Relaxed structures: BiInTa2Se8

In BiInTa2Se8, every In atom was replaced by Al, Sc or Ga. Each began in the structure of BiInTa2Se8, and the atoms and the lattice relaxed within its symmetry.

BiScTa2Se8 (P2), relaxed in PBE+D3(BJ) (VASP):
{"group": "P2", "cell": {"a": 5.922, "b": 7.652, "c": 6.456, "beta": 91.05}, "sites": [["Bi", "1b", 0, 0.2512, 0.5], ["Sc", "1a", 0, 0.5054, 0], ["Se", "2e", 0.2564, 0.7581, 0.1786], ["Se", "2e", 0.2605, 0.9771, 0.683], ["Se", "2e", 0.2719, 0.2374, 0.1353], ["Se", "2e", 0.2722, 0.5265, 0.6725], ["Ta", "1a", 0, 0.0071, 0], ["Ta", "1b", 0, 0.7384, 0.5]]}

BiGaTa2Se8 (P2), held on the lattice of BiInTa2Se8, relaxed in PBE+D3(BJ) (VASP):
{"group": "P2", "cell": {"a": 5.857, "b": 7.862, "c": 6.453, "beta": 90.86}, "sites": [["Bi", "1b", 0, 0.2643, 0.5], ["Ga", "1a", 0, 0.4433, 0], ["Se", "2e", 0.2378, 0.5343, 0.7021], ["Se", "2e", 0.2621, 0.7714, 0.186], ["Se", "2e", 0.271, 0.2266, 0.1385], ["Se", "2e", 0.2723, 0.9837, 0.6815], ["Ta", "1a", 0, 0.9833, 0], ["Ta", "1b", 0, 0.7769, 0.5]]}
